Na4MgCu (I422)

This crystal was modelled from Na4MgAu (I422; itself made from Na2Au by substitution) by replacing Au by Cu.

Method
Structure relaxed by PBEsol in the program VASP. Relaxed separately: the machine-learned potential PET-OMAD-S.

Computing times, on virtual CPUs of a shared server
Method | k-points | One run
PBEsol (VASP) | 8×8×8 | 3.1 min on 1 CPU
PET-OMAD-S | n/a | under 1 s on 1 CPU
One run is the wall time to compute the 6-atom cell from scratch, at fixed geometry with those k-points, plus any analysis of its bands, orbitals and charges, which differs between methods.

The density of states is a broadened average over interpolated bands, and can be 20% or more from the value at the Fermi level itself.

Structure
The crystal is tetragonal (I422). Its primitive cell in extended XYZ format, in Å:
6
Lattice="2.6846 -5.5553 0 2.6846 5.5553 0 -2.6846 0 5.5553" pbc="T T T"
Na 1.342 0.986 2.778
Na 1.342 -2.778 0.986
Na 1.342 4.57 2.778
Na 1.342 -2.778 4.57
Mg 0 0 0
Cu 2.685 0 0

Properties
Formation energy (eV/atom): PBEsol gives 0.176, PET-OMAD-S gives 0.166
Volume per atom (Å³): PBEsol gives 27.62, PET-OMAD-S gives 27.60
Bulk modulus (GPa): PET-OMAD-S gives 15
Density of states at E_F (states/eV per atom): PBEsol gives 0.42

It has no band gap in PBEsol.

Stability
At 0 K, PET-OMAD-S finds a vibration that is very soft or unstable. In PBEsol it is unstable against its elements.